Zr6CuZn (Pm-3)

Zr6CuZn was derived from Ta6NiZn (Pm-3; itself made from Zr3Au by substitution) by replacing Ta by Zr, then replacing Ni by Cu.

How was it computed?
We optimised the atoms and lattice with plane-wave PBEsol in GPAW, keeping the symmetry. For comparison we relaxed it with the machine-learned potential SevenNet-0.

Computing times, on virtual CPUs of a shared server
Method | k-points | One run
PBEsol (GPAW) | 7×7×7 | 3.1 min on 4 CPUs
SevenNet-0 | n/a | under 1 s on 1 CPU
One run is the wall time to compute the 8-atom cell from scratch, at fixed geometry with those k-points, plus any analysis of its bands, orbitals and charges, which differs between methods.

The density of states is a broadened average over interpolated bands, and can be 20% or more from the value at the Fermi level itself.

What does the calculation predict?
Property | Method and value
Formation energy (eV/atom) | PBEsol gives −0.085, SevenNet-0 gives −0.055
Volume per atom (Å³) | PBEsol gives 19.55, SevenNet-0 gives 20.70
Bulk modulus (GPa) | SevenNet-0 gives 93
Density of states at E_F (states/eV per atom) | PBEsol gives 1.08

It has no band gap in PBEsol, and the states at the Fermi level are mainly Zr d.

What is known of its stability?
At 0 K, SevenNet-0 finds a vibration that is very soft or unstable.

Where are the atoms?
{"space_group": "Pm-3 (No. 200)", "abc_angstrom": [5.388, 5.388, 5.388], "angles": [90, 90, 90], "sites": [["Cu", "1b", 0.5, 0.5, 0.5], ["Zn", "1a", 0, 0, 0], ["Zr", "6f", 0, 0.5, 0.2515]]}